Crystal record: CdSbI (P21/m)

The starting structure is a calculated one from the Alexandria database (agm002053769).

Method
The geometry is from rVV10 (our DFT code, 420 eV cutoff) under symmetry constraints. Single-point runs followed with the hybrid HSE06+D3(BJ) (VASP), rMGGAC (VASP) and the hybrid HISS (our DFT code).

Computing times, on virtual CPUs of a shared AMD EPYC server
Method | k-points | One run
rVV10 (our DFT code) | 7×8×3 | 60 s on 1 CPU
r2SCAN+D3(BJ) (our DFT code) | 7×8×3 | 46 s on 1 CPU
rMGGAC (VASP) | 7×8×3 | not given
HISS (our DFT code) | 4×5×2 | 50 s on 2 CPUs
HSE06+D3(BJ) (VASP) | 4×5×2 | not given
One run is the wall time to compute the 6-atom cell from scratch, at fixed geometry with those k-points, plus any analysis of its bands, orbitals and charges, which differs between methods.

Spin-orbit coupling is left out of the properties listed below, though the crystal holds I and Sb. The formation energy's elemental references include the I2 molecule. rMGGAC is the meta-GGA MGGAC with a revised correlation, which also depends on the kinetic energy density. HISS is a doubly range-separated hybrid on PBE, with exact exchange only at middle range. The geometry comes from the rVV10 functional, which tends to make lattice constants too large, by up to about 3%.

Properties
Property | Method and value
Band gap (eV) | rVV10 gives 0.00, HSE06+D3(BJ) gives 0.60, rMGGAC gives 0.86, HISS gives 0.86
Formation energy (eV/atom) | rVV10 gives −0.434
Volume per atom (Å³) | rVV10 gives 39.36
Harmonic-mean electron mass (m_e) | rMGGAC gives 0.241
Harmonic-mean hole mass (m_e) | rMGGAC gives 0.34
Highest TO phonon at Γ (cm⁻¹) | rVV10 gives 174

It has no band gap in rVV10.

Stability
At 0 K, rVV10 finds it unstable against strain. r2SCAN+D3(BJ) in our DFT code and the machine-learned potential SevenNet-0+D3(BJ) relax the crystal into a higher symmetry, or very nearly so.

Structure
Monoclinic, P21/m (No. 11), with a = 5.006 Å, b = 4.395 Å, c = 11.014 Å, β = 103.0°
Cd 2e (0.104, 3/4, 0.2152)
Sb 2e (0.542, 3/4, 0.0880)
I 2e (0.195, 1/4, 0.3878)

Cd has 2 I at 2.87 and 2 Sb at 2.85 Å.